Relaxed structures: La3NbO7

A uniaxial stress strained La3NbO7 along [100]. Positive strain is tensile. The atoms and the rest of the lattice relaxed, so that the only stress is the imposed one.

La3NbO7 (Cmcm), -1.5% uniaxial strain along [100], relaxed in PBE (VASP):
{"group": "Cmcm", "cell": {"a": 11.024, "b": 7.673, "c": 7.865}, "sites": [["La", "4a", 0, 0, 0], ["La", "8g", 0.2271, 0.2932, 0.25], ["Nb", "4b", 0, 0.5, 0], ["O", "4c", 0, 0.4414, 0.25], ["O", "8g", 0.1305, 0.0215, 0.25], ["O", "16h", 0.1252, 0.314, 0.5303]]}

La3NbO7 (Cmcm), -3% uniaxial strain along [100], relaxed in PBE (VASP):
{"group": "Cmcm", "cell": {"a": 10.857, "b": 7.724, "c": 7.906}, "sites": [["La", "4a", 0, 0, 0], ["La", "8g", 0.2275, 0.2906, 0.25], ["Nb", "4b", 0, 0.5, 0], ["O", "4c", 0, 0.4433, 0.25], ["O", "8g", 0.1307, 0.0199, 0.25], ["O", "16h", 0.1258, 0.314, 0.5291]]}

La3NbO7 (Cmcm), -4.5% uniaxial strain along [100], relaxed in PBE (VASP):
{"group": "Cmcm", "cell": {"a": 10.689, "b": 7.778, "c": 7.947}, "sites": [["La", "4a", 0, 0, 0], ["La", "8g", 0.2278, 0.288, 0.25], ["Nb", "4b", 0, 0.5, 0], ["O", "4c", 0, 0.4451, 0.25], ["O", "8g", 0.1309, 0.0184, 0.25], ["O", "16h", 0.1264, 0.3142, 0.5279]]}

La3NbO7 (Cmcm), -4.5% uniaxial strain along [100], other dimensions held, relaxed in PBE (VASP):
{"group": "Cmcm", "cell": {"a": 10.689, "b": 7.626, "c": 7.824}, "sites": [["La", "4a", 0, 0, 0], ["La", "8g", 0.2264, 0.2947, 0.25], ["Nb", "4b", 0, 0.5, 0], ["O", "4c", 0, 0.4378, 0.25], ["O", "8g", 0.1301, 0.0222, 0.25], ["O", "16h", 0.1265, 0.3132, 0.5326]]}
